Relaxed structures from a DFT study of K on Zr's site in ZrO2 (Pca21)

They can include metastable forms and reference structures, such as a clean host or a free molecule. Learned potentials proposed many of the starting structures, and made any amorphous part.

A periodic cell (KO64Zr31, charge -2, net moment 1 μB), relaxed in DD-RSH-CAM:
96
Lattice="10.5722 0 0 5.2861 -10.1442 0 5.2861 0 -10.1948" pbc="T T T"
Zr 15.999 -8.962 -10.188
K 10.623 -8.843 -10.182
Zr 10.714 -3.892 -10.184
Zr 13.357 -1.193 -10.17
Zr 18.556 -6.237 -10.125
Zr 15.996 -3.867 -10.148
O 14.652 -9.992 -8.932
O 12.005 -5.258 -8.93
O 17.276 -5.231 -8.871
O 9.331 -4.878 -8.905
O 14.676 -4.946 -8.901
O 11.942 -0.195 -8.941
O 19.754 -10.122 -8.79
O 6.781 -0.269 -8.802
O 16.609 -7.926 -8.412
O 8.667 -7.302 -8.402
O 13.962 -7.331 -8.426
O 6.003 -2.87 -8.372
O 11.298 -2.877 -8.408
O 13.962 -2.346 -8.441
O 8.672 -2.236 -8.389
O 11.366 -7.89 -7.989
Zr 18.344 -9.006 -7.669
Zr 5.118 -1.161 -7.656
Zr 10.388 -1.206 -7.669
Zr 13.013 -8.975 -7.617
Zr 10.384 -6.261 -7.603
Zr 15.682 -6.286 -7.625
Zr 7.766 -3.866 -7.631
Zr 13.046 -3.914 -7.635
O 14.425 -10.003 -6.376
O 6.453 -5.225 -6.361
O 14.386 -4.934 -6.367
O 11.775 -0.175 -6.413
O 9.131 -9.956 -6.307
O 11.749 -5.245 -6.332
O 9.1 -4.908 -6.347
O 6.465 -0.179 -6.312
O 7.211 -7.927 -5.873
O 7.205 -2.846 -5.852
O 4.552 -2.221 -5.87
O 9.854 -2.229 -5.862
O 9.861 -7.254 -5.782
O 15.143 -7.288 -5.845
O 12.492 -2.857 -5.847
O 12.574 -8.002 -5.66
Zr 16.042 -8.976 -5.122
Zr 10.745 -8.945 -5.075
Zr 8.109 -6.291 -5.082
Zr 5.456 -3.858 -5.113
Zr 10.735 -3.871 -5.069
Zr 8.102 -1.183 -5.082
Zr 13.385 -1.188 -5.084
Zr 13.384 -6.28 -5.049
O 12.024 -0.128 -3.893
O 9.409 -10.008 -3.797
O 14.69 -9.969 -3.846
O 6.766 -5.218 -3.833
O 12.046 -5.229 -3.782
O 9.402 -4.907 -3.809
O 14.694 -4.893 -3.835
O 6.752 -0.179 -3.797
O 8.674 -2.239 -3.353
O 6.022 -7.908 -3.346
O 11.298 -7.933 -3.254
O 8.694 -7.305 -3.34
O 13.982 -7.27 -3.257
O 11.302 -2.85 -3.286
O 6.013 -2.844 -3.328
O 3.362 -2.222 -3.306
Zr 13.055 -8.967 -2.558
Zr 5.201 -6.209 -2.65
Zr 7.769 -8.971 -2.525
Zr 10.405 -6.264 -2.536
Zr 7.777 -3.86 -2.538
Zr 13.024 -3.844 -2.509
Zr 5.132 -1.192 -2.52
Zr 10.416 -1.156 -2.501
O 1.367 -0.346 -1.394
O 8.974 -0.012 -1.392
O 9.153 -9.943 -1.252
O 6.467 -5.145 -1.323
O 3.823 -4.901 -1.258
O 9.108 -4.902 -1.267
O 6.425 -0.134 -1.27
O 11.743 -5.234 -1.243
O 7.345 -7.785 -0.941
O 7.178 -2.831 -0.78
O 4.536 -2.232 -0.767
O 9.857 -2.237 -0.753
O 12.586 -7.959 -0.724
O 9.937 -7.246 -0.736
O 4.56 -6.796 -0.735
O 1.933 -2.921 -0.693
Zr 8.107 -6.272 -0.001
Zr 2.756 -1.149 -0.001

A periodic cell (KO64Zr31, charge +2, net moment 1 μB), relaxed in HSE06:
96
Lattice="10.5722 0 0 5.2861 -10.1442 0 5.2861 0 -10.1948" pbc="T T T"
Zr 10.814 -3.904 -10.156
Zr 16.021 -3.85 -10.187
Zr 13.491 -6.153 -10.034
Zr 18.245 -6.459 -9.846
O 12.338 -7.951 -9.574
O 14.639 -9.907 -8.974
O 11.92 -0.152 -8.96
O 19.773 -10.073 -8.883
O 14.629 -4.874 -8.894
O 9.27 -4.837 -8.883
O 6.73 -0.333 -8.917
O 11.98 -5.231 -8.847
O 17.193 -5.138 -8.793
O 16.801 -7.715 -8.636
O 11.495 -7.829 -8.409
O 8.799 -7.353 -8.393
O 11.268 -2.861 -8.389
O 5.991 -2.833 -8.374
O 13.892 -2.266 -8.37
O 8.592 -2.086 -8.391
O 14.099 -7.184 -8.125
Zr 18.373 -9.044 -7.673
Zr 13.144 -8.934 -7.69
Zr 5.034 -1.18 -7.684
Zr 10.401 -1.161 -7.692
Zr 10.356 -6.106 -7.616
Zr 13.04 -3.877 -7.568
Zr 7.767 -3.776 -7.615
Zr 15.744 -6.201 -7.526
O 6.538 -0.156 -6.491
O 9.161 -9.963 -6.365
O 14.502 -9.922 -6.402
O 11.815 -0.184 -6.428
O 6.551 -5.208 -6.302
O 11.761 -5.239 -6.311
O 9.144 -4.88 -6.344
O 14.445 -4.887 -6.346
O 7.212 -7.948 -5.879
O 9.881 -7.286 -5.894
O 9.863 -2.216 -5.906
O 12.543 -7.974 -5.815
O 12.483 -2.894 -5.79
O 7.207 -2.833 -5.824
O 4.561 -2.203 -5.845
O 15.25 -7.211 -5.691
Zr 10.771 -8.972 -5.161
Zr 16.04 -8.987 -5.108
Zr 8.131 -6.306 -5.103
Zr 13.385 -6.286 -5.074
Zr 5.466 -3.855 -5.097
Zr 10.707 -3.871 -5.05
Zr 8.152 -1.186 -5.135
Zr 13.397 -1.225 -5.134
O 9.375 -10.026 -3.871
O 14.685 -10.006 -3.872
O 6.716 -0.234 -3.902
O 12.015 -0.206 -3.912
O 6.757 -5.266 -3.824
O 12.006 -5.291 -3.774
O 9.386 -4.977 -3.803
O 14.641 -4.891 -3.837
O 8.7 -2.294 -3.373
O 11.269 -7.983 -3.312
O 8.648 -7.345 -3.307
O 14.009 -7.341 -3.314
O 6.023 -2.939 -3.264
O 3.349 -2.232 -3.29
O 11.29 -2.903 -3.245
O 6.062 -8.012 -3.128
Zr 7.848 -9.134 -2.696
Zr 13.027 -9.017 -2.658
Zr 5.227 -6.231 -2.749
Zr 12.987 -3.893 -2.566
Zr 5.149 -1.256 -2.593
Zr 10.399 -6.304 -2.53
Zr 7.826 -3.919 -2.545
Zr 10.41 -1.165 -2.484
O 8.93 -0.055 -1.463
O 1.383 -0.222 -1.352
O 9.183 -9.977 -1.333
O 4.045 -4.855 -1.266
O 9.208 -4.879 -1.253
O 6.433 -0.252 -1.31
O 6.593 -5.456 -1.229
O 11.782 -5.328 -1.188
O 4.082 -6.248 -0.929
O 12.517 -8.045 -0.822
O 4.564 -2.272 -0.772
O 9.658 -7.363 -0.738
O 7.228 -2.96 -0.74
O 1.938 -2.937 -0.748
O 9.869 -2.195 -0.715
K 4.963 -8.557 -0.304
Zr 10.735 -9.027 -0.086
Zr 2.832 -1.214 -0.12
Zr 8.062 -1.202 -0.006

A periodic cell (KO64Zr31, charge +2, atomic moments summing to 0.9 μB), relaxed in r2SCAN:
96
Lattice="10.5722 0 0 5.2861 -10.1442 0 5.2861 0 -10.1948" pbc="T T T"
Zr 10.799 -3.884 -10.163
Zr 13.502 -6.069 -10.095
Zr 18.259 -6.455 -9.848
O 12.283 -7.855 -9.479
O 14.653 -9.929 -8.952
O 11.915 -0.169 -8.958
O 19.777 -10.025 -8.926
O 14.625 -4.854 -8.898
O 9.243 -4.836 -8.909
O 6.735 -0.243 -8.87
O 11.979 -5.245 -8.848
O 17.171 -5.15 -8.799
O 16.814 -7.729 -8.625
O 11.468 -7.809 -8.417
O 8.851 -7.362 -8.396
O 11.288 -2.889 -8.374
O 6.003 -2.836 -8.38
O 13.914 -2.231 -8.367
O 8.644 -2.136 -8.353
O 14.056 -7.265 -8.243
Zr 5.128 -1.108 -7.752
Zr 13.123 -9.088 -7.652
Zr 18.379 -9.054 -7.689
Zr 10.414 -1.195 -7.686
Zr 15.714 -6.227 -7.553
Zr 10.337 -6.048 -7.597
Zr 13.064 -3.854 -7.578
Zr 7.753 -3.781 -7.625
O 14.5 -9.962 -6.387
O 9.198 -9.937 -6.386
O 14.434 -4.91 -6.358
O 6.535 -0.184 -6.388
O 11.837 -0.199 -6.435
O 6.528 -5.246 -6.319
O 11.765 -5.235 -6.301
O 9.141 -4.851 -6.342
O 7.218 -7.965 -5.864
O 12.515 -7.97 -5.868
O 9.882 -7.265 -5.886
O 4.592 -2.202 -5.876
O 9.891 -2.203 -5.86
O 15.212 -7.256 -5.758
O 7.221 -2.873 -5.796
O 12.502 -2.903 -5.779
Zr 13.429 -1.222 -5.169
Zr 10.755 -8.97 -5.141
Zr 16.045 -9.011 -5.117
Zr 8.123 -6.305 -5.108
Zr 13.36 -6.287 -5.088
Zr 5.448 -3.859 -5.112
Zr 8.136 -1.209 -5.104
Zr 10.715 -3.862 -5.031
O 9.377 -10.028 -3.866
O 14.676 -9.995 -3.867
O 6.706 -0.253 -3.858
O 12.01 -0.235 -3.929
O 6.746 -5.275 -3.839
O 12.006 -5.297 -3.765
O 9.376 -4.968 -3.806
O 14.625 -4.89 -3.849
O 8.696 -2.288 -3.354
O 11.272 -7.976 -3.313
O 8.642 -7.335 -3.298
O 14.005 -7.344 -3.336
O 3.348 -2.237 -3.311
O 6.05 -8.026 -3.153
O 6.009 -2.952 -3.249
O 11.284 -2.917 -3.209
Zr 5.211 -6.241 -2.769
Zr 7.841 -9.143 -2.707
Zr 13.027 -9.026 -2.653
Zr 7.813 -3.918 -2.572
Zr 13.009 -3.888 -2.551
Zr 5.123 -1.27 -2.562
Zr 10.411 -6.293 -2.541
Zr 10.426 -1.152 -2.493
O 8.929 -0.052 -1.46
O 1.347 -0.173 -1.381
O 9.146 -9.955 -1.296
O 4.057 -4.869 -1.277
O 9.234 -4.834 -1.271
O 6.422 -0.255 -1.294
O 6.61 -5.484 -1.247
O 11.809 -5.327 -1.19
O 4.105 -6.283 -0.924
O 12.526 -8.048 -0.819
O 9.661 -7.339 -0.745
O 7.242 -2.98 -0.732
O 1.955 -2.913 -0.73
O 4.548 -2.265 -0.746
O 9.892 -2.161 -0.691
K 5.005 -8.576 -0.354
Zr 10.724 -9.028 -0.08
Zr 10.759 -3.828 -0.002
Zr 8.065 -1.202 -0.001
Zr 2.73 -1.135 -0.026

A periodic cell (KO64Zr31, charge +2, net moment 1 μB), relaxed in DD-RSH-CAM:
96
Lattice="10.5722 0 0 5.2861 -10.1442 0 5.2861 0 -10.1948" pbc="T T T"
Zr 16.047 -3.823 -10.181
Zr 13.341 -1.22 -10.166
Zr 13.519 -6.064 -10.065
Zr 10.796 -3.88 -10.148
Zr 18.248 -6.462 -9.832
O 12.218 -7.814 -9.48
O 11.937 -0.141 -8.954
O 19.779 -10.074 -8.88
O 14.673 -9.954 -8.93
O 14.658 -4.88 -8.895
O 9.28 -4.846 -8.878
O 12.005 -5.209 -8.833
O 17.201 -5.139 -8.786
O 6.783 -0.227 -8.838
O 16.819 -7.708 -8.647
O 11.483 -7.782 -8.423
O 8.839 -7.372 -8.422
O 6.037 -2.804 -8.425
O 11.319 -2.841 -8.42
O 13.946 -2.283 -8.41
O 8.672 -2.175 -8.395
O 14.088 -7.292 -8.298
Zr 18.381 -9.048 -7.666
Zr 10.414 -1.206 -7.67
Zr 5.142 -1.121 -7.723
Zr 13.151 -9.079 -7.622
Zr 10.317 -6.041 -7.561
Zr 7.755 -3.774 -7.61
Zr 13.061 -3.847 -7.56
Zr 15.701 -6.246 -7.541
O 9.17 -9.962 -6.361
O 14.465 -9.999 -6.368
O 14.388 -4.951 -6.358
O 11.797 -0.163 -6.439
O 6.501 -0.14 -6.378
O 6.477 -5.213 -6.3
O 11.717 -5.195 -6.292
O 9.096 -4.886 -6.329
O 7.197 -7.932 -5.895
O 12.499 -7.933 -5.9
O 9.859 -7.288 -5.91
O 4.565 -2.241 -5.914
O 9.862 -2.245 -5.894
O 15.188 -7.302 -5.793
O 12.474 -2.858 -5.824
O 7.195 -2.833 -5.841
Zr 10.76 -8.955 -5.125
Zr 16.05 -9.006 -5.099
Zr 8.119 -6.324 -5.084
Zr 13.367 -6.304 -5.062
Zr 5.451 -3.851 -5.098
Zr 8.135 -1.225 -5.076
Zr 13.439 -1.232 -5.149
Zr 10.712 -3.853 -5.013
O 14.72 -10.034 -3.855
O 6.749 -0.211 -3.851
O 12.063 -0.197 -3.947
O 9.414 -10.051 -3.836
O 6.772 -5.264 -3.81
O 12.047 -5.258 -3.756
O 9.407 -4.992 -3.793
O 14.68 -4.929 -3.849
O 11.311 -7.932 -3.353
O 14.032 -7.375 -3.354
O 8.716 -2.328 -3.388
O 8.679 -7.371 -3.339
O 6.042 -2.912 -3.293
O 11.316 -2.881 -3.251
O 3.379 -2.273 -3.349
O 6.088 -7.994 -3.178
Zr 7.861 -9.158 -2.712
Zr 5.231 -6.239 -2.744
Zr 13.023 -9.016 -2.63
Zr 10.416 -6.299 -2.525
Zr 7.814 -3.909 -2.549
Zr 13.004 -3.864 -2.538
Zr 5.129 -1.285 -2.527
Zr 10.42 -1.172 -2.469
O 8.891 -0.086 -1.455
O 1.34 -0.193 -1.407
O 9.121 -9.978 -1.271
O 4.044 -4.876 -1.262
O 9.209 -4.85 -1.254
O 6.384 -0.215 -1.289
O 6.594 -5.449 -1.228
O 11.776 -5.297 -1.182
O 4.071 -6.267 -0.949
O 12.486 -8.017 -0.837
O 9.648 -7.346 -0.778
O 1.921 -2.885 -0.763
O 7.206 -2.944 -0.772
O 4.533 -2.295 -0.781
O 9.863 -2.197 -0.726
K 4.973 -8.624 -0.337
Zr 10.714 -9.014 -0.057
Zr 2.727 -1.147 -0.003

A periodic cell (KO64Zr31, charge +2, atomic moments summing to 0.9 μB), relaxed in r2SCAN:
96
Lattice="10.5722 0 0 5.2861 -10.1442 0 5.2861 0 -10.1948" pbc="T T T"
Zr 10.812 -3.907 -10.164
Zr 13.481 -6.154 -10.048
Zr 18.25 -6.454 -9.854
O 12.351 -7.964 -9.608
O 14.639 -9.905 -8.979
O 11.918 -0.162 -8.957
O 19.779 -10.051 -8.904
O 11.972 -5.244 -8.851
O 14.618 -4.863 -8.894
O 9.254 -4.831 -8.896
O 6.723 -0.337 -8.929
O 17.18 -5.145 -8.799
O 16.795 -7.726 -8.627
O 11.479 -7.841 -8.43
O 8.802 -7.344 -8.379
O 11.258 -2.881 -8.37
O 5.981 -2.848 -8.359
O 13.884 -2.242 -8.354
O 8.588 -2.075 -8.364
O 14.077 -7.176 -8.107
Zr 13.136 -8.955 -7.709
Zr 18.377 -9.042 -7.683
Zr 5.051 -1.162 -7.71
Zr 10.411 -1.159 -7.693
Zr 10.366 -6.105 -7.629
Zr 13.048 -3.879 -7.577
Zr 7.764 -3.788 -7.62
Zr 15.742 -6.206 -7.532
O 6.558 -0.174 -6.49
O 9.182 -9.945 -6.378
O 14.518 -9.906 -6.41
O 9.16 -4.865 -6.351
O 11.835 -0.199 -6.421
O 11.779 -5.255 -6.313
O 6.566 -5.222 -6.312
O 14.461 -4.871 -6.347
O 7.221 -7.961 -5.868
O 9.892 -7.273 -5.884
O 9.881 -2.197 -5.887
O 12.547 -7.992 -5.808
O 7.222 -2.851 -5.806
O 12.501 -2.91 -5.772
O 4.581 -2.181 -5.832
O 15.262 -7.191 -5.669
Zr 10.766 -8.975 -5.164
Zr 16.04 -8.987 -5.11
Zr 8.129 -6.297 -5.116
Zr 13.378 -6.283 -5.089
Zr 5.463 -3.855 -5.106
Zr 10.712 -3.872 -5.056
Zr 8.148 -1.177 -5.149
Zr 13.401 -1.218 -5.145
O 9.36 -10.01 -3.875
O 14.667 -9.99 -3.878
O 6.699 -0.253 -3.904
O 11.998 -0.224 -3.895
O 6.749 -5.271 -3.835
O 11.992 -5.309 -3.776
O 9.376 -4.966 -3.81
O 14.621 -4.872 -3.839
O 8.691 -2.28 -3.364
O 11.252 -8.001 -3.297
O 8.631 -7.326 -3.294
O 13.995 -7.326 -3.304
O 3.337 -2.218 -3.278
O 6.009 -2.958 -3.243
O 11.276 -2.92 -3.225
O 6.045 -8.026 -3.117
Zr 5.219 -6.232 -2.76
Zr 7.843 -9.118 -2.689
Zr 13.028 -9.019 -2.667
Zr 7.826 -3.924 -2.554
Zr 12.993 -3.901 -2.569
Zr 5.142 -1.255 -2.601
Zr 10.403 -6.298 -2.537
Zr 10.407 -1.161 -2.497
O 8.935 -0.048 -1.468
O 9.18 -9.968 -1.331
O 9.219 -4.873 -1.259
O 4.044 -4.849 -1.27
O 6.439 -0.267 -1.31
O 1.367 -0.208 -1.335
O 6.598 -5.471 -1.238
O 11.798 -5.34 -1.191
O 4.101 -6.263 -0.916
O 12.533 -8.056 -0.815
O 4.573 -2.265 -0.755
O 9.662 -7.361 -0.732
O 7.244 -2.977 -0.724
O 1.949 -2.946 -0.731
O 9.879 -2.182 -0.702
K 4.955 -8.547 -0.324
Zr 10.736 -9.03 -0.093
Zr 2.819 -1.204 -0.105
Zr 10.734 -3.852 0
Zr 8.062 -1.2 -0.014
